Crystal record: Fe3PbSeO8 (Fdd2)

The starting structure is that of Cu3PbTeO8 (Fdd2), with Cu replaced by Fe, and Te replaced by Se.

VASP relaxed the atoms and the lattice in PBE+U, with PBE PAW potentials (O, Fe_pv, Se, Pb_d), a 520 eV cutoff, Gaussian smearing of 0.05 eV, U = 5.3 eV on Fe d and 5×5×5 k-points along the computed cell's own vectors. r2SCAN was run once at that geometry, with no U, from the same starting spins. The spins are collinear and spin–orbit coupling is left out, so no moment has an orbital part. An atom's moment is the part within a sphere round it, so the atoms' moments needn't add up to the cell's. In a test, such moments on V to Ni lay typically 0.2 to 0.4 μB from measured ordered moments. In a test, a search of spin orders like the one below ended with antiparallel spins for three in four known antiferromagnets, and with parallel ones for seven in eight ferromagnets.

Computing times, on virtual CPUs of a shared Intel Xeon server
Method | k-points | Work | Runs | Total CPU time
PBE+U (VASP) | 5×5×5 | 1 cell of 26 atoms, relaxed | 8 | 18 h
r2SCAN (VASP) | 5×5×5 | 1 cell of 26 atoms, fixed geometry | 1 | 3.8 h
A total includes any relaxation, mostly from another method's geometry, and further runs for band edges, spin states, other properties or references, whose cells and meshes can differ.

A machine-learned potential finds that the relaxed structure, once disturbed, distorts and gains about 66 meV per atom or more. The PBE+U formation energy is against the pure elements, each relaxed by the same method but with no U on Fe. It includes the fitted corrections of Wang et al. (2021) that the Materials Project uses: −0.687 eV for each O and −2.256 eV for each Fe. In a test on known compounds, such values lay typically 0.05 eV per atom from measured enthalpies, and over 0.18 in one case of ten. It doesn't show whether the crystal is stable against other compounds.

The crystal is orthorhombic (Fdd2). Its 26-atom cell in fractional coordinates:
a, b, c = 5.724, 5.724, 13.527 Å; α, β, γ = 95.05°, 84.95°, 54.28°
O 0.8709 0.8628 0.8108
O 0.3183 0.948 0.8108
O 0.302 0.9317 0.3108
O 0.3872 0.3791 0.3108
O 0.1683 0.5515 0.1226
O 0.7092 0.5711 0.1226
O 0.6789 0.5408 0.6226
O 0.6985 0.0817 0.6226
O 0.8003 0.9065 0.0153
O 0.1844 0.1088 0.0153
O 0.1412 0.0656 0.5153
O 0.3435 0.4497 0.5153
O 0.3009 0.4233 0.928
O 0.7711 0.5047 0.928
O 0.7453 0.4789 0.428
O 0.8267 0.9491 0.428
Fe 0.5488 0.9512 0.9024
Fe 0.2988 0.7012 0.4024
Fe 0.0505 0.9495 0.899
Fe 0.3005 0.1995 0.399
Fe 0.4836 0.5164 0.0328
Fe 0.7336 0.7664 0.5328
Se 0.9848 0.5152 0.0305
Se 0.7348 0.2652 0.5305
Pb 0.8919 0.1081 0.2162
Pb 0.1419 0.3581 0.7162

Spin moments in μB, in the same order of atoms:
PBE+U: 0.04 0.04 0.04 0.04 0.04 0.04 0.04 0.04 0.00 0.00 0.00 0.00 0.01 0.01 0.01 0.01 −4.21 −4.21 4.16 4.16 3.73 3.73 0.01 0.01 0.01 0.01
r2SCAN: 0.03 0.03 0.03 0.03 0.08 0.08 0.08 0.08 0.01 0.01 0.01 0.01 0.02 0.02 0.02 0.02 −3.97 −3.97 3.88 3.88 3.71 3.71 −0.02 −0.02 0.00 0.00

Net spin moment of the 26-atom cell: PBE+U gives 8.00 μB, r2SCAN gives 8.01 μB
Formation energy: PBE+U gives −1.294 eV/atom
Volume: PBE+U gives 13.58 Å³ per atom

In PBE+U the state given has antiparallel spins that don't cancel, and a gap at the computed k-points. Its spins started with sizes of 5 μB on Fe. The crystal was first relaxed from a start with parallel spins, and two other patterns of signs were then tried at that geometry. The lower lay 55 meV per atom of Fe below the first state, so it was relaxed in its turn and is the one given. The first had parallel spins, with a net moment of 28.00 μB for this cell. An order that wasn't tried may lie lower. The relaxation kept the symmetry of the atoms and their starting spins. Any distortions of under 0.02 Å were then averaged out.